Relaxed structures: Cd6Zn2Se5Te3

In Cd6Zn2Se5Te3, every Zn atom was replaced by Be, Mg or Hg. Each began in the structure of Cd6Zn2Se5Te3, and the atoms and the lattice relaxed within its symmetry.

Cd6Zn2Se5Te3 (P3m1), relaxed in r2SCAN (VASP):
{"group": "P3m1", "cell": {"a": 4.364, "c": 28.714}, "sites": [["Cd", "1a", 0, 0, 0.363], ["Cd", "1a", 0, 0, 0.6402], ["Cd", "1c", "2/3", "1/3", 0.2397], ["Cd", "1c", "2/3", "1/3", 0.502], ["Cd", "1c", "2/3", "1/3", 0.7629], ["Cd", "1c", "2/3", "1/3", 0.9944], ["Se", "1a", 0, 0, 0.2092], ["Se", "1a", 0, 0, 0.7323], ["Se", "1a", 0, 0, 0.9638], ["Se", "1c", "2/3", "1/3", 0.3323], ["Se", "1c", "2/3", "1/3", 0.8556], ["Te", "1a", 0, 0, 0.4615], ["Te", "1c", "2/3", "1/3", 0.0932], ["Te", "1c", "2/3", "1/3", 0.5998], ["Zn", "1a", 0, 0, 0.1235], ["Zn", "1a", 0, 0, 0.8783]]}

Cd6Zn2Se5Te3 (P3m1), relaxed in GAM (VASP):
{"group": "P3m1", "cell": {"a": 4.501, "c": 29.56}, "sites": [["Cd", "1a", 0, 0, 0.3634], ["Cd", "1a", 0, 0, 0.6393], ["Cd", "1c", "2/3", "1/3", 0.24], ["Cd", "1c", "2/3", "1/3", 0.5015], ["Cd", "1c", "2/3", "1/3", 0.7621], ["Cd", "1c", "2/3", "1/3", 0.9947], ["Se", "1a", 0, 0, 0.2095], ["Se", "1a", 0, 0, 0.7314], ["Se", "1a", 0, 0, 0.9643], ["Se", "1c", "2/3", "1/3", 0.3326], ["Se", "1c", "2/3", "1/3", 0.8547], ["Te", "1a", 0, 0, 0.4621], ["Te", "1c", "2/3", "1/3", 0.0934], ["Te", "1c", "2/3", "1/3", 0.5998], ["Zn", "1a", 0, 0, 0.1238], ["Zn", "1a", 0, 0, 0.8792]]}

Cd6Be2Se5Te3 (P3m1), unstable to distortion according to a learned potential, relaxed in PBEsol (VASP):
{"group": "P3m1", "cell": {"a": 4.235, "c": 28.257}, "sites": [["Be", "1a", 0, 0, 0.1209], ["Be", "1a", 0, 0, 0.8838], ["Cd", "1a", 0, 0, 0.3603], ["Cd", "1a", 0, 0, 0.6441], ["Cd", "1c", "2/3", "1/3", 0.2336], ["Cd", "1c", "2/3", "1/3", 0.5026], ["Cd", "1c", "2/3", "1/3", 0.7703], ["Cd", "1c", "2/3", "1/3", 0.9959], ["Se", "1a", 0, 0, 0.1994], ["Se", "1a", 0, 0, 0.7361], ["Se", "1a", 0, 0, 0.9617], ["Se", "1c", "2/3", "1/3", 0.3261], ["Se", "1c", "2/3", "1/3", 0.8633], ["Te", "1a", 0, 0, 0.4586], ["Te", "1c", "2/3", "1/3", 0.0947], ["Te", "1c", "2/3", "1/3", 0.6002]]}

Cd6Be2Se5Te3 (P3m1), unstable to distortion according to a learned potential, relaxed in GAM (VASP):
{"group": "P3m1", "cell": {"a": 4.4, "c": 29.159}, "sites": [["Be", "1a", 0, 0, 0.1216], ["Be", "1a", 0, 0, 0.8856], ["Cd", "1a", 0, 0, 0.3601], ["Cd", "1a", 0, 0, 0.643], ["Cd", "1c", "2/3", "1/3", 0.2332], ["Cd", "1c", "2/3", "1/3", 0.5018], ["Cd", "1c", "2/3", "1/3", 0.7701], ["Cd", "1c", "2/3", "1/3", 0.9955], ["Se", "1a", 0, 0, 0.1991], ["Se", "1a", 0, 0, 0.7358], ["Se", "1a", 0, 0, 0.9619], ["Se", "1c", "2/3", "1/3", 0.3261], ["Se", "1c", "2/3", "1/3", 0.8635], ["Te", "1a", 0, 0, 0.459], ["Te", "1c", "2/3", "1/3", 0.0949], ["Te", "1c", "2/3", "1/3", 0.6003]]}

Cd6Mg2Se5Te3 (P3m1), relaxed in PBEsol (VASP):
{"group": "P3m1", "cell": {"a": 4.399, "c": 28.629}, "sites": [["Cd", "1a", 0, 0, 0.3655], ["Cd", "1a", 0, 0, 0.6374], ["Cd", "1c", "2/3", "1/3", 0.2448], ["Cd", "1c", "2/3", "1/3", 0.5018], ["Cd", "1c", "2/3", "1/3", 0.758], ["Cd", "1c", "2/3", "1/3", 0.9926], ["Mg", "1a", 0, 0, 0.1266], ["Mg", "1a", 0, 0, 0.874], ["Se", "1a", 0, 0, 0.2165], ["Se", "1a", 0, 0, 0.7295], ["Se", "1a", 0, 0, 0.9639], ["Se", "1c", "2/3", "1/3", 0.3372], ["Se", "1c", "2/3", "1/3", 0.8502], ["Te", "1a", 0, 0, 0.4638], ["Te", "1c", "2/3", "1/3", 0.0907], ["Te", "1c", "2/3", "1/3", 0.5995]]}

Cd6Mg2Se5Te3 (P3m1), relaxed in GAM (VASP):
{"group": "P3m1", "cell": {"a": 4.546, "c": 29.67}, "sites": [["Cd", "1a", 0, 0, 0.3652], ["Cd", "1a", 0, 0, 0.6374], ["Cd", "1c", "2/3", "1/3", 0.2433], ["Cd", "1c", "2/3", "1/3", 0.5015], ["Cd", "1c", "2/3", "1/3", 0.7594], ["Cd", "1c", "2/3", "1/3", 0.9939], ["Mg", "1a", 0, 0, 0.1256], ["Mg", "1a", 0, 0, 0.8756], ["Se", "1a", 0, 0, 0.2137], ["Se", "1a", 0, 0, 0.7297], ["Se", "1a", 0, 0, 0.9637], ["Se", "1c", "2/3", "1/3", 0.3356], ["Se", "1c", "2/3", "1/3", 0.8517], ["Te", "1a", 0, 0, 0.4636], ["Te", "1c", "2/3", "1/3", 0.0922], ["Te", "1c", "2/3", "1/3", 0.5996]]}

Cd6Hg2Se5Te3 (P3m1), relaxed in PBEsol (VASP):
{"group": "P3m1", "cell": {"a": 4.421, "c": 28.917}, "sites": [["Cd", "1a", 0, 0, 0.367], ["Cd", "1a", 0, 0, 0.6353], ["Cd", "1c", "2/3", "1/3", 0.2479], ["Cd", "1c", "2/3", "1/3", 0.5015], ["Cd", "1c", "2/3", "1/3", 0.7535], ["Cd", "1c", "2/3", "1/3", 0.9931], ["Hg", "1a", 0, 0, 0.1288], ["Hg", "1a", 0, 0, 0.8733], ["Se", "1a", 0, 0, 0.2205], ["Se", "1a", 0, 0, 0.7264], ["Se", "1a", 0, 0, 0.9661], ["Se", "1c", "2/3", "1/3", 0.3394], ["Se", "1c", "2/3", "1/3", 0.8453], ["Te", "1a", 0, 0, 0.4643], ["Te", "1c", "2/3", "1/3", 0.0911], ["Te", "1c", "2/3", "1/3", 0.5982]]}

Cd6Hg2Se5Te3 (P3m1), relaxed in GAM (VASP):
{"group": "P3m1", "cell": {"a": 4.595, "c": 30.131}, "sites": [["Cd", "1a", 0, 0, 0.3679], ["Cd", "1a", 0, 0, 0.6342], ["Cd", "1c", "2/3", "1/3", 0.249], ["Cd", "1c", "2/3", "1/3", 0.5011], ["Cd", "1c", "2/3", "1/3", 0.7529], ["Cd", "1c", "2/3", "1/3", 0.9934], ["Hg", "1a", 0, 0, 0.1289], ["Hg", "1a", 0, 0, 0.8734], ["Se", "1a", 0, 0, 0.2209], ["Se", "1a", 0, 0, 0.7252], ["Se", "1a", 0, 0, 0.9662], ["Se", "1c", "2/3", "1/3", 0.34], ["Se", "1c", "2/3", "1/3", 0.8443], ["Te", "1a", 0, 0, 0.4649], ["Te", "1c", "2/3", "1/3", 0.0915], ["Te", "1c", "2/3", "1/3", 0.598]]}
